Crystal record: VRu2Ni (P4/mmm)

The starting structure is a calculated one from the Open Quantum Materials Database.

How was it computed?
r2SCAN: meta-GGA DFT (our DFT code), gave the structure
HSE06: hybrid DFT (our DFT code), relaxed for itself
PBEsol: plane-wave DFT (our DFT code), relaxed for itself
PET-OMat-S: machine-learned potential, relaxed for itself

Computing times, on virtual CPUs of a shared AMD EPYC server
Method | k-points | One run
r2SCAN (our DFT code) | 10×10×10 | 29 s on 1 CPU
r2SCAN (VASP) | 10×10×10 | not given
PBEsol (our DFT code) | 10×10×10 | 23 s on 1 CPU
r2SCAN+SOC (VASP) | 10×10×10 | not given
MVS (VASP) | 10×10×10 | not given
MS2 (GPAW) | 10×10×10 | not given
HSE06 (our DFT code) | 8×8×8 | 46 s on 2 CPUs
HISS (our DFT code) | 8×8×8 | 58 s on 2 CPUs
RPA@PBEsol (VASP) | n/a | not given
PET-OMat-S | n/a | under 1 s on 1 CPU
PBEsol+DMFT (w2dynamics) | 18×18×18 | not given
One run is the wall time to compute the 4-atom cell from scratch, at fixed geometry with those k-points, plus any analysis of its bands, orbitals and charges, which differs between methods. The RPA's time for a cell covers about twenty starts of its program, on the primitive cell and several k-meshes, which count as one run. DMFT's k-points and times are for primitive cells, which can have fewer atoms, and one run covers its bands and all the iterations of its loop.

The properties listed below are for a state with no moment on Ni. The Fermi velocity is from interpolated bands, which at times puts it 10 to 20% too low. HSE06 tends to make a metal's bands too wide and its moments too large, so a GGA is often nearer to measurement. The density of states is a broadened average over interpolated bands, and can be 20% or more from the value at the Fermi level itself.

Where are the atoms?
The crystal is tetragonal (P4/mmm). Its primitive cell in fractional coordinates:
a, b, c = 3.761, 3.761, 3.554 Å; α, β, γ = 90°, 90°, 90°
V 0 0 0
Ni 0.5 0.5 0
Ru 0 0.5 0.5
Ru 0.5 0 0.5

What does the calculation predict?
Property | r2SCAN | HSE06 | PBEsol | PET-OMat-S
Formation energy (eV/atom) | −0.178 | −0.181 | −0.168 | −0.163
Volume per atom (Å³) | 12.57 | 12.37 | 12.41 | 12.84
Bulk modulus (GPa) | 282 | 296 | 287 | 252
Density of states at E_F (states/eV per atom) | 0.83 | 0.60 | 0.86 | n/a
Shear modulus (GPa) | 137 | 137 | 145 | 130
Debye temperature from elasticity (K) | 521 | 520 | 534 | 508
Highest phonon at Γ (cm⁻¹) | n/a | 264 | 246 | 242
Mean Fermi velocity (10⁵ m/s) | 4.0 | 5.4 | 3.9 | n/a

It has no band gap in r2SCAN. It has none in HSE06 or HISS either. Dynamical mean-field theory (PBEsol+DMFT in w2dynamics; U = 8.5 eV and J = 0.93 eV on Ni d; U = 4.7 eV and J = 0.62 eV on Ru d; U = 4.9 eV and J = 0.64 eV on V d) describes the paramagnet at 600 K. Such results depend on U and J. The paramagnet is a Fermi liquid. It has a mass enhancement of 1.2 and no large unscreened d moment.

What is known of its stability?
At 0 K, PBEsol finds no imaginary vibration at the zone centre. The RPA's numerical error is about 5 meV per atom in a crystal with a clear gap and 15 in one without (40 in a magnetic metal), or at times three times that, so it doesn't resolve smaller differences. Its formation energies count from magnetic elements whose own energies can be 0.1 to 0.2 eV per atom off. In RPA@PBEsol (VASP), at the r2SCAN geometry and so with some strain energy, this crystal's formation energy from the elements is −0.155 eV/atom.